Relaxed structures: In2GaAs2Sb

Biaxial strain was applied to In2GaAs2Sb in the (001) plane. Positive strain is tensile. Indices refer to the conventional cell of the ordered crystal (Imm2). On the tetragonal axes of the simpler crystal in which Ga and In aren't told apart, (001) is of the type {001}. The atoms and the rest of the lattice relaxed, so that the only stress is the imposed one.

In2GaAs2Sb (Imm2), relaxed in PBE (VASP):
{"group": "Imm2", "cell": {"a": 4.371, "b": 4.394, "c": 18.61}, "sites": [["As", "2a", 0, 0, 0.3298], ["As", "2a", 0, 0, 0.9964], ["Ga", "2b", 0, 0.5, 0.7571], ["In", "2b", 0, 0.5, 0.079], ["In", "2b", 0, 0.5, 0.413], ["Sb", "2a", 0, 0, 0.6747]]}

In2GaAs2Sb (Imm2), -1.5% biaxial strain in the (001) plane, relaxed in PBE (VASP):
{"group": "Imm2", "cell": {"a": 4.305, "b": 4.328, "c": 18.878}, "sites": [["As", "2b", 0, 0.5, 0.3296], ["As", "2b", 0, 0.5, 0.9965], ["Ga", "2a", 0, 0, 0.7571], ["In", "2a", 0, 0, 0.0791], ["In", "2a", 0, 0, 0.413], ["Sb", "2b", 0, 0.5, 0.6747]]}

In2GaAs2Sb (Imm2), -0.75% biaxial strain in the (001) plane, relaxed in PBE (VASP):
{"group": "Imm2", "cell": {"a": 4.338, "b": 4.361, "c": 18.745}, "sites": [["As", "2b", 0, 0.5, 0.3297], ["As", "2b", 0, 0.5, 0.9964], ["Ga", "2a", 0, 0, 0.7571], ["In", "2a", 0, 0, 0.0791], ["In", "2a", 0, 0, 0.413], ["Sb", "2b", 0, 0.5, 0.6747]]}

In2GaAs2Sb (Imm2), +0.75% biaxial strain in the (001) plane, relaxed in PBE (VASP):
{"group": "Imm2", "cell": {"a": 4.404, "b": 4.427, "c": 18.473}, "sites": [["As", "2b", 0, 0.5, 0.3299], ["As", "2b", 0, 0.5, 0.9964], ["Ga", "2a", 0, 0, 0.7572], ["In", "2a", 0, 0, 0.079], ["In", "2a", 0, 0, 0.413], ["Sb", "2b", 0, 0.5, 0.6747]]}

In2GaAs2Sb (Imm2), +1.5% biaxial strain in the (001) plane, relaxed in PBE (VASP):
{"group": "Imm2", "cell": {"a": 4.437, "b": 4.46, "c": 18.333}, "sites": [["As", "2b", 0, 0.5, 0.3299], ["As", "2b", 0, 0.5, 0.9963], ["Ga", "2a", 0, 0, 0.7572], ["In", "2a", 0, 0, 0.0789], ["In", "2a", 0, 0, 0.413], ["Sb", "2b", 0, 0.5, 0.6747]]}

In2GaAs2Sb (Imm2), +1.5% biaxial strain in the (001) plane, other dimensions held, relaxed in PBE (VASP):
{"group": "Imm2", "cell": {"a": 4.437, "b": 4.46, "c": 18.61}, "sites": [["As", "2a", 0, 0, 0.33], ["As", "2a", 0, 0, 0.9964], ["Ga", "2b", 0, 0.5, 0.7571], ["In", "2b", 0, 0.5, 0.079], ["In", "2b", 0, 0.5, 0.413], ["Sb", "2a", 0, 0, 0.6746]]}
